Computed properties of Ba2Sr2ZnAu (P-4m2)

This crystal was built from Sr4IrAu (P4/mmm) by replacing Ir by Co, then replacing Co by Zn, then replacing 50% of the Sr by Ba in an ordered pattern.

The geometry is from r2SCAN (500 eV cutoff) under symmetry constraints. Values from the hybrid HSE06, PBEsol and the machine-learned potential MACE-MPA-0 follow a separate relaxation.

Computing times, on virtual CPUs of a shared AMD EPYC server
Method | k-points | One run
r2SCAN | 7×7×5 | 75 s on 1 CPU
PBEsol | 7×7×5 | 40 s on 1 CPU
r2SCAN+D4+SOC | 7×7×5 | 1.8 min on 1 CPU
HISS | 6×6×4 | 69 s on 4 CPUs
HSE06 | 6×6×4 | 71 s on 4 CPUs
MACE-MPA-0 | n/a | under 1 s on 1 CPU
One run is the wall time to compute the 6-atom cell from scratch, at fixed geometry with those k-points, plus any analysis of its bands, orbitals and charges, which differs between methods.

HSE06 tends to make a metal's bands too wide and its moments too large, so a GGA is often nearer to measurement. The density of states is a broadened average over interpolated bands, and can be 20% or more from the value at the Fermi level itself.

The crystal is tetragonal (P-4m2). Its primitive cell in extended XYZ format, in Å:
6
Lattice="5.5826 0 0 0 5.5826 0 0 0 7.8886" pbc="T T T"
Ba 0 2.791 1.888
Ba 2.791 0 6.001
Sr 0 2.791 5.781
Sr 2.791 0 2.108
Zn 0 0 0
Au 2.791 2.791 3.944

Property | Method and value
Formation energy (eV/atom) | r2SCAN gives −0.259, HSE06 gives −0.199, PBEsol gives −0.214, MACE-MPA-0 gives −0.258
Volume per atom (Å³) | r2SCAN gives 40.98, HSE06 gives 42.87, PBEsol gives 38.94, MACE-MPA-0 gives 42.57
Bulk modulus (GPa) | MACE-MPA-0 gives 19
Density of states within 0.4 eV of E_F (states/eV per atom) | r2SCAN gives 1.16, HSE06 gives 1.09, PBEsol gives 1.15

It has no band gap in r2SCAN. It has none in HISS or HSE06 either.

At 0 K, r2SCAN finds a vibration that is very soft or unstable. Its r2SCAN energy of mixing from Sr4ZnAu and Ba4ZnAu in the P4/mmm structure is +6 meV/atom.